Relaxed structures: YSc2N3

The amount of C in YSc2N3 was varied, by putting it in place of one N atom (site 3 of 3) in cells of 36 and 12 atoms. In each cell the atoms and the lattice relaxed.

YSc2N3 (P-3m1), relaxed in PBE (Quantum ESPRESSO):
{"group": "P-3m1", "cell": {"a": 3.289, "c": 16.103}, "sites": [["N", "2c", 0, 0, 0.2603], ["N", "2d", "1/3", "2/3", 0.4201], ["N", "2d", "1/3", "2/3", 0.9201], ["Sc", "1a", 0, 0, 0], ["Sc", "1b", 0, 0, 0.5], ["Sc", "2d", "1/3", "2/3", 0.6597], ["Y", "2d", "1/3", "2/3", 0.1701]]}

C substituting for N (site 3 of 3) in YSc2N3 (P-3m1), 5.56% C, spin-polarized, relaxed in PBE (Quantum ESPRESSO):
{"group": "P31m", "cell": {"a": 5.712, "c": 16.116}, "sites": [["C", "1a", 0, 0, 0.5797], ["N", "1a", 0, 0, 0.0801], ["N", "2b", "1/3", "2/3", 0.0801], ["N", "2b", "1/3", "2/3", 0.5797], ["N", "3c", 0, 0.3333, 0.2598], ["N", "3c", 0, 0.3345, 0.7409], ["N", "3c", 0, 0.6658, 0.4187], ["N", "3c", 0, 0.6669, 0.9206], ["Sc", "1a", 0, 0, 0.3405], ["Sc", "2b", "1/3", "2/3", 0.3398], ["Sc", "3c", 0, 0.3332, 0.0002], ["Sc", "3c", 0, 0.337, 0.4996], ["Sc", "3c", 0, 0.663, 0.6602], ["Y", "1a", 0, 0, 0.8297], ["Y", "2b", "1/3", "2/3", 0.8304], ["Y", "3c", 0, 0.6667, 0.17]]}

C substituting for N (site 3 of 3) in YSc2N3 (P-3m1), 16.7% C, spin-polarized, relaxed in PBE (Quantum ESPRESSO):
12
Lattice="3.2987 0 0 -1.6493 2.8567 0 0 0 16.3112" pbc="T T T"
Sc 0 0 0.02
N 1.649 0.952 1.306
Y 0 1.904 2.756
N 0 0 4.204
Sc 1.649 0.952 5.492
N 0 1.904 6.768
Sc 0 0 8.058
C 1.649 0.952 9.459
Sc 0 1.904 10.859
N 0 0 12.148
Y 1.649 0.952 13.596
N 0 1.904 15.047
